Relaxed structures: ScZrTaV

In ScZrTaV, every Sc atom was replaced by Ti, Y or Lu. Each began in the structure of ScZrTaV, and the atoms and the lattice relaxed within its symmetry.

YZrTaV (Pmm2), held on the lattice of ScZrTaV, relaxed in PBEsol (VASP):
{"group": "Pmm2", "cell": {"a": 3.359, "b": 4.468, "c": 4.926}, "sites": [["Ta", "1b", 0, 0.5, 0.6237], ["V", "1c", 0.5, 0, 0.56], ["Y", "1d", 0.5, 0.5, 0.1386], ["Zr", "1a", 0, 0, 0.0111]]}
